Relaxed structures from a DFT study of interstitial Mo in Al2O3 (R-3c)

They can include metastable forms and reference structures, such as a clean host or a free molecule. Learned potentials proposed many of the starting structures, and made any amorphous part.

A periodic cell (Al76MoO114, charge +2, atomic moments summing to 1.8 μB), relaxed in r2SCAN:
191
Lattice="7.1392 9.6176 4.3319 11.8987 -1.3739 -4.3319 -4.7595 10.9915 -4.3319" pbc="T T T"
O 7.871 8.128 -7.582
O 5.49 9.696 -7.578
O 8.089 10.965 -7.578
Al 7.151 9.605 -6.732
Al 7.127 6.882 -6.264
Al 9.529 10.994 -6.257
Al 4.759 10.939 -6.235
O 8.699 4.311 -5.436
O 6.189 5.522 -5.418
O 10.961 5.5 -5.423
O 4.021 6.762 -5.411
O 8.788 6.792 -5.418
O 1.649 8.354 -5.414
O 6.408 8.36 -5.414
O 11.169 8.359 -5.417
O 3.832 9.603 -5.408
O 8.594 9.631 -5.416
O 1.653 10.879 -5.422
O 6.409 10.883 -5.412
O 11.171 10.88 -5.419
O 4.041 12.441 -5.358
O 8.79 12.48 -5.422
O 10.978 13.739 -5.414
O 6.239 13.765 -5.36
O 8.803 15.004 -5.409
Al 7.021 4.163 -4.574
Al 11.993 4.205 -4.574
Al 0.002 8.25 -4.578
Al 4.758 8.239 -4.566
Al 9.522 8.288 -4.576
Al 2.357 12.351 -4.556
Al 7.162 12.353 -4.556
Al 11.892 12.364 -4.577
Al 9.523 16.488 -4.567
Mo 9.519 2.748 -4.331
Al 12.017 1.334 -4.089
Al 4.722 5.52 -4.088
Al 9.495 5.619 -4.09
Al -2.379 9.622 -4.098
Al 2.377 9.611 -4.087
Al 7.136 9.613 -4.088
Al 11.894 9.616 -4.098
Al 9.525 13.74 -4.087
Al 11.895 17.817 -4.088
Al 4.759 13.74 -3.914
O 8.06 8.242 -3.251
O -1.453 8.257 -3.256
O 0.73 9.507 -3.25
O 5.488 9.502 -3.252
O 10.246 9.517 -3.253
O -1.642 11.099 -3.253
O 12.614 11.101 -3.255
O -1.652 13.63 -3.252
O 15.008 15.222 -3.252
O 8.064 16.488 -3.252
O 8.077 -0.005 -3.241
O 10.338 1.187 -3.227
O 7.758 2.816 -3.225
O 12.623 2.875 -3.241
O 5.653 4.137 -3.247
O 10.463 4.241 -3.231
O 3.096 5.388 -3.248
O 7.857 5.372 -3.242
O 12.656 5.403 -3.247
O 0.727 6.983 -3.243
O 5.485 6.982 -3.247
O 10.257 7.019 -3.246
O 3.302 8.245 -3.245
O 12.824 8.248 -3.25
O 3.101 11.099 -3.248
O 7.869 11.099 -3.25
O 0.918 12.367 -3.249
O 5.688 12.354 -3.222
O 10.44 12.366 -3.25
O 3.095 13.627 -3.222
O 7.875 13.623 -3.249
O 12.628 13.625 -3.242
O 5.495 15.237 -3.222
O 10.246 15.224 -3.245
O 12.824 16.475 -3.248
O 10.248 17.745 -3.247
Al 4.743 2.744 -2.4
Al 14.293 2.75 -2.399
Al -2.379 6.922 -2.429
Al 2.383 6.88 -2.407
Al 7.13 6.881 -2.399
Al 11.903 6.886 -2.4
Al -0.002 10.989 -2.409
Al 4.752 10.967 -2.41
Al 9.522 10.992 -2.409
Al 14.235 10.966 -2.428
Al 2.362 15.132 -2.41
Al 7.164 15.12 -2.41
Al 11.888 15.111 -2.407
Al 9.513 19.221 -2.399
Al 9.515 2.744 -2.042
Al 4.756 -0.01 -1.925
Al 2.397 4.126 -1.932
Al 7.095 4.147 -1.903
Al 11.942 4.146 -1.904
Al 4.761 8.241 -1.924
Al 14.274 8.227 -1.932
Al 0.006 8.258 -1.933
Al 9.511 8.252 -1.925
Al 7.157 12.347 -1.923
Al 2.355 12.359 -1.923
Al 11.884 12.364 -1.933
Al -0.003 16.487 -1.923
Al 4.766 16.512 -1.923
Al 9.52 16.489 -1.924
O 4.043 1.482 -1.084
O 1.488 2.733 -1.086
O 6.22 2.746 -1.08
O 4.036 4.011 -1.083
O -0.616 4.052 -1.104
O 1.688 5.619 -1.086
O 6.401 5.618 -1.077
O 11.166 5.605 -1.081
O 15.931 5.597 -1.079
O 3.846 6.876 -1.079
O 8.595 6.868 -1.091
O 13.353 6.865 -1.083
O 1.649 8.132 -1.081
O 6.41 8.134 -1.082
O 11.16 8.123 -1.084
O 15.92 8.094 -1.086
O 4.028 9.726 -1.083
O 8.789 9.73 -1.087
O 13.521 9.71 -1.085
O 15.714 10.873 -1.102
O 1.454 10.99 -1.08
O 6.217 10.983 -1.085
O 10.974 10.989 -1.085
O 4.024 12.242 -1.111
O 13.555 12.239 -1.089
O 8.793 12.252 -1.081
O 11.171 13.849 -1.08
O 1.644 13.855 -1.084
O 6.424 13.851 -1.111
O 3.83 15.125 -1.111
O 8.601 15.112 -1.083
O 1.65 16.38 -1.083
O 6.418 16.38 -1.085
O 4.031 17.977 -1.081
O 6.216 19.234 -1.087
O 8.756 4.016 -1.027
Al 4.76 13.739 -0.421
Al 2.416 1.35 -0.245
Al 4.756 5.499 -0.234
Al 9.518 5.522 -0.225
Al 16.682 9.495 -0.242
Al 2.374 9.618 -0.245
Al 7.143 9.613 -0.245
Al 11.859 9.598 -0.244
Al 9.521 13.734 -0.245
Al 2.382 17.866 -0.245
Al 4.757 2.753 0.245
Al 2.42 6.889 0.244
Al 7.135 6.875 0.245
Al 11.904 6.87 0.244
Al 14.185 10.908 0.242
Al 4.76 10.965 0.223
Al 9.522 10.989 0.234
Al 2.356 15.126 0.224
Al 7.162 15.128 0.223
O 5.523 12.47 1.025
O 3.278 13.713 1.026
O 5.478 15.037 1.025
O 5.486 4.236 1.08
O 3.305 5.498 1.085
O 8.062 5.504 1.083
O 5.489 6.757 1.087
O 10.25 6.761 1.082
O 3.119 8.364 1.084
O 7.868 8.354 1.082
O 12.629 8.355 1.08
O 5.684 9.619 1.09
O 10.433 9.612 1.079
O 3.112 10.882 1.08
O 7.877 10.87 1.076
O 12.591 10.869 1.086
O 10.243 12.477 1.082
O 8.058 13.741 1.08
Al 4.767 8.236 1.925
Al 9.517 8.246 1.923
Al 7.183 12.34 1.903
Al 4.761 13.741 2.037
Al 7.148 9.606 2.399
O 8.793 9.505 3.247
O 6.421 11.116 3.242
O 6.218 8.245 3.251

A periodic cell (Al76MoO114), relaxed in r2SCAN:
191
Lattice="7.1392 9.6176 4.3319 11.8987 -1.3739 -4.3319 -4.7595 10.9915 -4.3319" pbc="T T T"
O 7.868 8.133 -7.585
O 5.488 9.659 -7.572
O 8.095 10.973 -7.582
Al 7.145 9.612 -6.741
Al 7.133 6.873 -6.252
Al 4.768 10.948 -6.255
Al 9.524 10.992 -6.261
O 8.673 4.408 -5.474
O 6.183 5.514 -5.41
O 10.972 5.511 -5.432
O 4.018 6.766 -5.409
O 8.79 6.827 -5.42
O 1.649 8.353 -5.412
O 6.41 8.353 -5.407
O 11.173 8.362 -5.417
O 3.834 9.607 -5.403
O 8.597 9.631 -5.413
O 1.65 10.879 -5.413
O 6.413 10.866 -5.39
O 11.17 10.881 -5.418
O 4.041 12.45 -5.358
O 8.792 12.476 -5.412
O 10.979 13.738 -5.413
O 6.238 13.762 -5.355
O 8.802 15.004 -5.402
Al 7.079 4.131 -4.572
Al 11.935 4.166 -4.571
Al 0.001 8.248 -4.573
Al 4.761 8.241 -4.567
Al 9.522 8.274 -4.572
Al 2.361 12.358 -4.564
Al 7.156 12.352 -4.562
Al 11.894 12.363 -4.573
Al 9.521 16.49 -4.567
Mo 9.521 2.748 -4.328
Al 11.959 1.365 -4.089
Al 4.732 5.515 -4.089
Al 9.497 5.548 -4.088
Al -2.381 9.619 -4.095
Al 2.378 9.612 -4.089
Al 7.137 9.614 -4.091
Al 11.896 9.614 -4.095
Al 9.524 13.741 -4.088
Al 11.895 17.83 -4.09
Al 4.76 13.739 -3.958
O 10.247 7.018 -3.251
O 12.819 8.243 -3.254
O -1.455 8.253 -3.258
O 0.73 9.508 -3.25
O 10.247 9.519 -3.253
O -1.638 11.095 -3.253
O 12.615 11.1 -3.26
O 15.004 15.239 -3.271
O 8.065 -0.017 -3.23
O 10.366 1.08 -3.19
O 7.65 2.853 -3.192
O 12.643 2.871 -3.226
O 5.619 4.158 -3.24
O 10.54 4.311 -3.185
O 3.095 5.391 -3.248
O 7.85 5.391 -3.228
O 12.689 5.419 -3.239
O 0.729 6.982 -3.249
O 5.483 6.989 -3.245
O 3.3 8.245 -3.245
O 8.056 8.254 -3.239
O 5.487 9.504 -3.246
O 3.102 11.1 -3.247
O 7.87 11.101 -3.244
O 0.921 12.364 -3.244
O 5.686 12.356 -3.223
O 10.438 12.365 -3.25
O -1.639 13.626 -3.239
O 3.098 13.628 -3.223
O 7.874 13.623 -3.246
O 12.625 13.627 -3.25
O 5.494 15.234 -3.222
O 10.247 15.223 -3.244
O 8.063 16.487 -3.245
O 12.82 16.473 -3.249
O 10.243 17.742 -3.245
Al 4.752 2.745 -2.409
Al 14.29 2.748 -2.401
Al -2.39 6.913 -2.406
Al 2.38 6.874 -2.401
Al 7.133 6.879 -2.402
Al 11.9 6.877 -2.409
Al -0.002 10.988 -2.405
Al 4.753 10.971 -2.406
Al 9.522 10.99 -2.404
Al 14.241 10.96 -2.408
Al 2.366 15.129 -2.406
Al 7.16 15.117 -2.405
Al 11.894 15.111 -2.401
Al 9.515 19.226 -2.402
Al 9.523 2.752 -2.098
Al 4.759 -0.005 -1.929
Al 2.385 4.124 -1.92
Al 7.096 4.137 -1.923
Al 11.935 4.152 -1.921
Al 4.761 8.24 -1.926
Al 9.515 8.246 -1.929
Al 14.278 8.236 -1.92
Al 0.004 8.252 -1.928
Al 2.36 12.36 -1.923
Al 7.153 12.351 -1.923
Al 11.887 12.365 -1.928
Al -0.003 16.488 -1.925
Al 4.765 16.506 -1.922
Al 9.521 16.49 -1.925
O 4.044 1.477 -1.081
O 1.52 2.71 -1.088
O 6.204 2.752 -1.059
O -0.515 4.017 -1.136
O 4.029 4.011 -1.075
O 1.683 5.626 -1.077
O 6.403 5.616 -1.071
O 11.181 5.617 -1.058
O 15.929 5.594 -1.077
O 3.849 6.876 -1.077
O 8.596 6.871 -1.081
O 13.358 6.87 -1.076
O 1.657 8.141 -1.091
O 6.409 8.134 -1.081
O 11.157 8.125 -1.081
O 15.93 8.095 -1.078
O 4.03 9.725 -1.087
O 8.787 9.728 -1.086
O 13.489 9.695 -1.089
O 15.641 10.807 -1.145
O 1.455 10.991 -1.086
O 6.216 10.984 -1.085
O 10.967 10.991 -1.086
O 4.026 12.245 -1.108
O 13.535 12.242 -1.102
O 8.791 12.252 -1.085
O 1.644 13.855 -1.085
O 6.419 13.851 -1.107
O 11.157 13.852 -1.091
O 3.832 15.121 -1.108
O 8.6 15.114 -1.086
O 1.648 16.378 -1.087
O 6.417 16.378 -1.084
O 4.032 17.975 -1.085
O 6.219 19.233 -1.086
O 8.761 4.017 -1.025
Al 4.759 13.739 -0.372
Al 2.407 1.353 -0.24
Al 4.756 5.496 -0.235
Al 9.522 5.516 -0.231
Al 2.375 9.617 -0.24
Al 7.143 9.614 -0.241
Al 11.869 9.605 -0.24
Al 16.68 9.564 -0.241
Al 9.52 13.735 -0.239
Al 2.382 17.865 -0.239
Al 4.758 2.751 0.241
Al 2.409 6.882 0.243
Al 7.135 6.873 0.243
Al 11.903 6.869 0.241
Al 14.242 10.947 0.242
Al 4.755 10.97 0.232
Al 9.522 10.991 0.237
Al 2.363 15.128 0.232
Al 7.158 15.119 0.233
O 5.514 12.473 1.027
O 3.281 13.717 1.025
O 5.476 15.026 1.028
O 5.488 4.235 1.086
O 3.311 5.496 1.088
O 8.062 5.504 1.086
O 5.49 6.759 1.087
O 10.248 6.76 1.088
O 12.621 8.345 1.092
O 3.121 8.361 1.083
O 7.869 8.353 1.082
O 5.682 9.616 1.082
O 10.429 9.61 1.08
O 3.097 10.87 1.06
O 7.875 10.872 1.072
O 12.595 10.86 1.081
O 10.248 12.476 1.078
O 8.074 13.734 1.062
Al 4.763 8.241 1.931
Al 9.518 8.246 1.927
Al 7.181 12.35 1.926
Al 4.752 13.737 2.109
Al 7.145 9.608 2.404
O 6.222 8.233 3.241
O 8.795 9.497 3.247
O 6.428 11.096 3.23

A periodic cell (Al76MoO114, charge -2, atomic moments summing to 1.7 μB), relaxed in r2SCAN:
191
Lattice="7.1392 9.6176 4.3319 11.8987 -1.3739 -4.3319 -4.7595 10.9915 -4.3319" pbc="T T T"
O 7.866 8.137 -7.582
O 5.506 9.726 -7.554
O 8.11 10.953 -7.579
Al 7.13 9.616 -6.716
Al 4.761 10.98 -6.319
Al 9.521 10.982 -6.26
Al 7.143 6.869 -6.242
O 8.693 4.475 -5.365
O 6.188 5.505 -5.414
O 10.982 5.488 -5.402
O 4.028 6.759 -5.403
O 8.791 6.85 -5.419
O 1.648 8.323 -5.4
O 6.416 8.332 -5.393
O 11.154 8.346 -5.42
O 3.839 9.591 -5.35
O 8.605 9.626 -5.407
O 11.159 10.872 -5.418
O 8.79 12.475 -5.42
O 10.982 13.726 -5.414
O 8.826 15.009 -5.401
O 6.415 10.82 -5.327
O 1.601 10.855 -5.325
O 4.059 12.498 -5.319
O 6.282 13.863 -5.229
Al 7.072 4.075 -4.6
Al 11.927 4.126 -4.551
Al 0.002 8.239 -4.559
Al 4.767 8.245 -4.553
Al 9.515 8.272 -4.567
Al 7.142 12.348 -4.566
Al 11.903 12.346 -4.578
Al 2.383 12.351 -4.56
Al 9.542 16.497 -4.563
Mo 9.356 2.421 -4.349
Al 4.751 5.511 -4.095
Al 9.472 5.536 -4.064
Al -2.382 9.605 -4.083
Al 2.396 9.616 -4.057
Al 7.129 9.616 -4.071
Al 11.903 9.592 -4.098
Al 9.53 13.735 -4.091
Al 11.902 17.913 -4.07
Al 11.909 1.317 -4.037
Al 4.764 13.74 -3.95
O 12.721 8.164 -3.272
O 10.247 9.506 -3.251
O -1.632 11.085 -3.257
O 12.619 11.088 -3.276
O 10.442 12.355 -3.255
O 12.617 13.638 -3.279
O 14.998 15.235 -3.259
O 8.069 16.483 -3.254
O 7.626 2.878 -3.184
O 12.671 2.875 -3.239
O 5.618 4.153 -3.244
O 10.512 4.217 -3.18
O 3.119 5.387 -3.246
O 7.849 5.407 -3.184
O 12.663 5.388 -3.233
O 0.723 6.963 -3.247
O 5.485 6.979 -3.235
O 10.218 6.991 -3.228
O -1.466 8.231 -3.241
O 3.29 8.221 -3.229
O 8.054 8.256 -3.225
O 0.724 9.476 -3.24
O 5.49 9.479 -3.222
O 3.112 11.102 -3.215
O 7.889 11.104 -3.246
O 0.921 12.369 -3.241
O 5.692 12.359 -3.203
O -1.632 13.616 -3.243
O 3.103 13.633 -3.207
O 7.907 13.619 -3.237
O 10.256 15.218 -3.244
O 5.483 15.26 -3.212
O 12.815 16.497 -3.248
O 10.249 17.728 -3.232
O 7.95 -0.063 -2.996
O 10.598 1.324 -2.783
Al 4.778 2.734 -2.418
Al 14.296 2.731 -2.404
Al 11.861 6.845 -2.401
Al -2.399 6.863 -2.373
Al 2.372 6.854 -2.406
Al 7.131 6.88 -2.388
Al -0.002 10.978 -2.416
Al 9.523 10.983 -2.408
Al 14.3 10.961 -2.411
Al 2.373 15.128 -2.407
Al 7.165 15.118 -2.423
Al 11.907 15.114 -2.407
Al 4.773 10.953 -2.334
Al 9.494 19.17 -2.328
O 16.093 10.429 -2.212
Al 9.653 2.774 -2.088
Al 14.221 8.2 -2.013
Al 11.887 12.358 -1.952
Al 4.766 -0.014 -1.916
Al 2.413 4.12 -1.923
Al 7.128 4.137 -1.922
Al 11.96 4.151 -1.901
Al -0.025 8.228 -1.926
Al 4.757 8.229 -1.916
Al 9.513 8.248 -1.918
Al 7.159 12.35 -1.924
Al 2.362 12.352 -1.918
Al -0.001 16.482 -1.917
Al 4.774 16.515 -1.92
Al 9.534 16.468 -1.92
O 13.499 12.259 -1.164
O 6.445 13.906 -1.175
O 4.042 1.475 -1.084
O 1.528 2.731 -1.093
O 6.211 2.748 -1.056
O -0.616 3.967 -1.083
O 4.042 4.005 -1.072
O 1.67 5.598 -1.076
O 6.405 5.609 -1.059
O 11.173 5.622 -1.061
O 15.938 5.587 -1.075
O 3.841 6.85 -1.077
O 8.599 6.881 -1.061
O 13.348 6.854 -1.08
O 1.631 8.091 -1.104
O 6.408 8.124 -1.065
O 11.162 8.132 -1.069
O 15.885 8.068 -1.115
O 4.02 9.692 -1.103
O 8.792 9.724 -1.084
O 13.563 9.686 -1.102
O 1.41 10.962 -1.143
O 6.245 10.966 -1.133
O 10.976 10.975 -1.095
O 4.02 12.233 -1.07
O 8.803 12.251 -1.079
O 11.158 13.85 -1.103
O 1.638 13.855 -1.1
O 3.84 15.138 -1.124
O 8.614 15.114 -1.081
O 1.652 16.38 -1.084
O 6.424 16.393 -1.085
O 4.026 17.974 -1.076
O 6.22 19.22 -1.077
O 8.785 4.027 -1.026
Al 16.606 9.697 -0.667
Al 4.797 13.758 -0.419
Al 2.349 9.561 -0.339
Al 7.113 9.643 -0.251
Al 2.401 1.357 -0.244
Al 4.765 5.487 -0.23
Al 9.516 5.514 -0.219
Al 11.913 9.611 -0.242
Al 9.534 13.734 -0.238
Al 2.369 17.872 -0.225
Al 4.768 2.742 0.237
Al 2.395 6.839 0.243
Al 7.134 6.877 0.247
Al 11.907 6.873 0.242
Al 9.541 10.976 0.227
Al 2.37 15.126 0.224
Al 7.154 15.11 0.229
Al 14.33 10.845 0.34
Al 4.65 11.066 0.451
O 5.791 12.598 0.785
O 2.833 10.736 0.883
O 3.295 13.744 0.945
O 5.484 15.033 1.041
O 5.491 4.233 1.089
O 3.317 5.476 1.089
O 8.056 5.513 1.088
O 5.488 6.754 1.091
O 10.25 6.766 1.09
O 3.1 8.295 1.07
O 7.869 8.349 1.09
O 12.62 8.33 1.106
O 5.666 9.623 1.084
O 10.444 9.604 1.081
O 12.61 10.843 1.082
O 7.911 10.852 1.057
O 10.27 12.465 1.072
O 8.117 13.758 1.081
Al 4.744 8.227 1.927
Al 9.529 8.247 1.931
Al 7.241 12.343 1.909
Al 4.794 13.577 2.018
Al 7.172 9.581 2.39
O 6.216 8.241 3.246
O 8.818 9.485 3.244
O 6.53 11.06 3.202

A periodic cell (Al76MoO114, charge -4), relaxed in r2SCAN:
191
Lattice="7.1392 9.6176 4.3319 11.8987 -1.3739 -4.3319 -4.7595 10.9915 -4.3319" pbc="T T T"
O 7.859 8.118 -7.595
O 5.487 9.722 -7.601
O 8.05 10.971 -7.627
Al 7.132 9.631 -6.734
Al 9.749 11.081 -6.569
Al 4.756 10.969 -6.279
Al 7.156 6.884 -6.223
O 1.71 10.822 -5.487
O 6.362 10.879 -5.456
O 4.052 12.473 -5.46
O 8.792 4.245 -5.406
O 6.242 5.532 -5.356
O 10.984 5.469 -5.434
O 4.02 6.769 -5.398
O 8.821 6.762 -5.41
O 1.663 8.314 -5.429
O 6.328 8.305 -5.409
O 8.392 9.443 -5.444
O 3.847 9.587 -5.437
O 8.682 12.622 -5.432
O 6.184 13.733 -5.419
O 10.951 13.762 -5.403
O 8.787 15.048 -5.417
Al 11.783 12.056 -4.911
Al 9.683 8.353 -4.702
Al 2.438 12.338 -4.69
Al 11.877 4.128 -4.557
Al 0.013 8.243 -4.597
Al 7.067 12.347 -4.578
Al 9.538 16.48 -4.567
Al 7.157 4.138 -4.539
Al 4.739 8.23 -4.55
Mo 9.593 10.86 -4.314
Al 11.891 1.369 -4.093
Al 4.766 5.492 -4.056
Al 9.525 5.553 -4.084
Al 7.138 9.512 -4.055
Al -2.38 9.591 -4.108
Al 2.4 9.626 -4.105
Al 9.546 13.731 -4.056
Al 4.756 13.758 -4.084
Al 11.905 17.856 -4.093
Al 0.014 13.581 -3.884
Al 11.673 9.748 -3.667
O 1.198 12.158 -3.481
O -1.648 11.082 -3.377
O 8.076 -0.009 -3.259
O 10.245 1.266 -3.268
O 12.571 2.884 -3.251
O 10.42 4.137 -3.256
O 0.748 6.945 -3.25
O -1.466 8.178 -3.332
O 0.761 9.461 -3.319
O 3.25 11.043 -3.299
O 7.654 11.112 -3.278
O 10.258 17.741 -3.256
O 7.884 2.856 -3.234
O 5.695 4.129 -3.218
O 3.1 5.4 -3.225
O 7.881 5.38 -3.222
O 12.621 5.386 -3.242
O 5.467 6.958 -3.197
O 10.289 6.987 -3.219
O 3.298 8.231 -3.244
O 12.828 8.224 -3.235
O 5.481 9.46 -3.228
O 5.636 12.4 -3.241
O 3.148 13.639 -3.249
O 7.857 13.629 -3.225
O 5.488 15.209 -3.222
O 10.256 15.249 -3.236
O 15.001 15.215 -3.237
O 8.075 16.45 -3.21
O 12.82 16.499 -3.241
O 7.994 8.194 -3.145
O 12.729 11.188 -3.121
O 12.663 13.714 -3.146
O 10.355 12.512 -2.969
Al 9.524 2.752 -2.414
Al 14.234 2.801 -2.4
Al -2.386 6.869 -2.407
Al 2.397 6.867 -2.39
Al 7.135 6.851 -2.357
Al 0.043 10.963 -2.352
Al 4.806 10.973 -2.408
Al 14.313 10.998 -2.362
Al 2.385 15.082 -2.378
Al 7.134 15.078 -2.385
Al 11.91 15.146 -2.37
Al 9.526 19.211 -2.422
Al 4.782 2.763 -2.321
Al 11.897 6.84 -2.324
O -0.347 12.827 -2.221
Al 4.796 -0.013 -1.971
Al 0.038 8.169 -1.993
Al 9.563 8.283 -1.967
O 10.999 9.538 -2.046
Al 9.782 10.945 -2.025
Al 2.429 12.32 -2.023
Al 2.383 4.134 -1.878
Al 7.146 4.119 -1.907
Al 11.892 4.097 -1.914
Al 4.754 8.235 -1.897
Al 14.268 8.233 -1.929
Al 7.168 12.34 -1.931
Al 16.647 12.381 -1.919
Al 11.96 12.464 -1.932
Al 0 16.461 -1.9
Al 4.752 16.464 -1.902
Al 9.524 16.458 -1.915
O -0.699 9.581 -1.315
O 1.513 11.001 -1.175
O 4.043 1.47 -1.065
O 1.379 2.744 -1.138
O 6.251 2.76 -1.082
O -0.753 4.013 -1.079
O 4.046 4.036 -1.088
O 8.79 4.011 -1.068
O 1.642 5.604 -1.057
O 6.412 5.595 -1.054
O 15.945 5.601 -1.074
O 13.392 6.839 -1.068
O 3.839 6.857 -1.061
O 1.666 8.115 -1.091
O 15.928 8.124 -1.085
O 4.02 9.713 -1.056
O 6.214 10.973 -1.068
O 15.745 10.992 -1.079
O 4.044 12.239 -1.083
O 1.693 13.823 -1.08
O 6.406 13.829 -1.067
O 3.842 15.107 -1.06
O 8.604 15.089 -1.066
O 6.425 16.346 -1.077
O 1.647 16.362 -1.065
O 4.013 17.96 -1.076
O 6.22 19.215 -1.116
O 11.177 5.482 -1.04
O 8.593 6.857 -1.047
O 6.385 8.12 -1.027
O 8.799 9.729 -0.967
O 13.562 9.712 -1.036
O 8.741 12.239 -0.964
O 13.596 12.281 -1.019
O 11.189 13.928 -1.014
O 11.128 7.804 -0.863
O 11.041 11.324 -0.725
Al 2.34 1.38 -0.364
Al 11.799 9.555 -0.401
Al 2.299 9.664 -0.251
Al 4.755 5.452 -0.215
Al 9.53 5.498 -0.227
Al 7.143 9.606 -0.222
Al 16.643 9.616 -0.244
Al 4.745 13.725 -0.236
Al 9.532 13.736 -0.204
Al 2.374 17.838 -0.213
Al 4.737 10.973 0.233
Al 7.135 15.096 0.243
Al 7.142 6.849 0.26
Al 11.914 6.802 0.341
Al 2.376 6.887 0.252
Al 14.234 10.99 0.271
Al 2.311 15.072 0.27
Al 9.524 11.041 0.415
O 2.868 2.811 0.825
O 5.486 4.203 1.109
O 3.297 5.519 1.097
O 8.048 5.473 1.108
O 5.492 6.735 1.106
O 7.856 8.334 1.105
O 12.641 8.318 1.101
O 3.112 8.351 1.093
O 5.672 9.606 1.097
O 10.444 9.599 1.097
O 3.109 10.88 1.099
O 7.839 10.871 1.131
O 5.477 12.463 1.084
O 3.322 13.744 1.102
O 8.04 13.756 1.104
O 5.49 14.992 1.09
O 10.236 6.691 1.164
O 12.664 10.887 1.178
O 10.212 12.524 1.221
Al 4.749 8.223 1.928
Al 9.518 8.217 1.923
Al 7.109 12.379 1.925
Al 7.111 9.605 2.41
O 8.77 9.491 3.207
O 6.38 11.092 3.248
O 6.213 8.229 3.255
